TaNb4C5 (P-6m2)

This crystal was built from TaNb4N5 (P-6m2; itself made from NbN by substitution) by replacing N by C.

How was it computed?
We optimised the atoms and lattice with plane-wave PBEsol in VASP, keeping the symmetry. For comparison we relaxed it with the machine-learned potential PET-OMAD-S.

Computing times, on virtual CPUs of a shared server
Method | k-points | One run
PBEsol (VASP) | 12×12×2 | 2.9 min on 1 CPU
r2SCAN+rVV10 (VASP) | 12×12×2 | 8.1 min on 2 CPUs
PET-OMAD-S | n/a | under 1 s on 1 CPU
One run is the wall time to compute the 10-atom cell from scratch, at fixed geometry with those k-points, plus any analysis of its bands, orbitals and charges, which differs between methods.

The density of states is a broadened average over interpolated bands, and can be 20% or more from the value at the Fermi level itself. The formation energy's elemental references include diamond-cubic C.

Where are the atoms?
data_TaNb4C5
_symmetry_space_group_name_H-M 'P-6m2'
_symmetry_Int_Tables_number 187
_cell_length_a 3.027
_cell_length_b 3.027
_cell_length_c 14.289
_cell_angle_alpha 90
_cell_angle_beta 90
_cell_angle_gamma 120
loop_
_atom_site_label
_atom_site_fract_x
_atom_site_fract_y
_atom_site_fract_z
C1 0.3333 0.6667 0.2
C2 0.3333 0.6667 0
C3 0.3333 0.6667 0.4004
Nb1 0.6667 0.3333 0.1
Nb2 0.6667 0.3333 0.2999
Ta1 0.6667 0.3333 0.5

What does the calculation predict?
Property | Method and value
Formation energy (eV/atom) | PBEsol gives −0.220, PET-OMAD-S gives −0.254
Volume per atom (Å³) | PBEsol gives 11.34, PET-OMAD-S gives 11.33
Bulk modulus (GPa) | PET-OMAD-S gives 263
Density of states at E_F (states/eV per atom) | PBEsol gives 0.80

It has no band gap in PBEsol, and the states at the Fermi level are mainly Nb d.

What is known of its stability?
At 0 K, PET-OMAD-S finds no imaginary vibration in a supercell of 40 atoms.